Relaxed structures: Cu2P2O7

In Cu2P2O7, every O atom was replaced by S or Se. Each began in the structure of Cu2P2O7, and the atoms and the lattice relaxed within its symmetry.

Cu2P2O7 (C2/m), spin-polarized, relaxed in PBEsol (Quantum ESPRESSO):
{"group": "C2/m", "cell": {"a": 6.976, "b": 8.131, "c": 4.583, "beta": 110.35}, "sites": [["Cu", "4h", 0, 0.312, 0.5], ["O", "2a", 0, 0, 0], ["O", "4i", 0.1189, 0.5, 0.778], ["O", "8j", 0.2021, 0.1562, 0.7266], ["P", "4i", 0.1986, 0, 0.9074]]}
